Computed properties of CuAuAgSn2 (P3m1)

This crystal was built from PdAuAgSn2 (P3m1; itself made from Pd2AuSn2 by substitution) by replacing Pd by Cu.

Method
Our DFT code relaxed the cell in PBEsol, with our DFT code's soft PAW datasets, plane waves to 420 eV, Gaussian smearing of 0.1 eV. A copy was also relaxed with the hybrid HSE06 (our DFT code) and the machine-learned potential PET-OMat-S.

Computing times, on virtual CPUs of a shared AMD EPYC server
Method | k-points | One run
PBEsol (our DFT code) | 10×10×7 | 44 s on 1 CPU
HSE06 (our DFT code) | 8×8×6 | 75 s on 6 CPUs
RPA@r2SCAN (VASP) | n/a | not given
PET-OMat-S | n/a | under 1 s on 1 CPU
One run is the wall time to compute the 5-atom cell from scratch, at fixed geometry with those k-points, plus any analysis of its bands, orbitals and charges, which differs between methods. The RPA's time for a cell covers about twenty starts of its program, on the primitive cell and several k-meshes, which count as one run.

A machine-learned potential finds that this structure, once disturbed, distorts and gains at least 52 meV per atom. PBEsol: This metal's shear constants change too much with the k-mesh or smearing to give. HSE06 tends to make a metal's bands too wide and its moments too large, so a GGA is often nearer to measurement. The density of states is a broadened average over interpolated bands, and can be 20% or more from the value at the Fermi level itself.

Structure
The crystal is trigonal (P3m1). Its primitive cell in extended XYZ format, in Å:
5
Lattice="4.5425 0 0 -2.2712 3.9339 0 0 0 5.5627" pbc="T T T"
Cu 2.271 1.311 2.825
Ag 0 0 4.39
Sn 0 0 1.517
Sn 0 2.623 3.651
Au 2.271 1.311 0.134

Stability
At 0 K, PBEsol finds it unstable against strain. In PBEsol it is unstable against its elements. The RPA's numerical error is about 5 meV per atom in a crystal with a clear gap and 15 in one without, or at times three times that, so it doesn't resolve smaller differences. In RPA@r2SCAN (VASP), at the PBEsol geometry and so with some strain energy, this crystal's formation energy from the elements is 0.101 eV/atom.

Properties
Formation energy (eV/atom): PBEsol gives 0.063, HSE06 gives 0.097, PET-OMat-S gives 0.050
Volume per atom (Å³): PBEsol gives 19.88, HSE06 gives 20.59, PET-OMat-S gives 21.03
Density of states at E_F (states/eV per atom): PBEsol gives 0.43, HSE06 gives 0.35
Highest phonon at Γ (cm⁻¹): PBEsol gives 185, HSE06 gives 180, PET-OMat-S gives 179

It has no band gap in PBEsol. It has none in HSE06 either. SCAN+rVV10 in the program VASP has no result, as its relaxation didn't settle in 14 steps. r2SCAN in the program VASP has no result, as its relaxation didn't settle in 14 steps.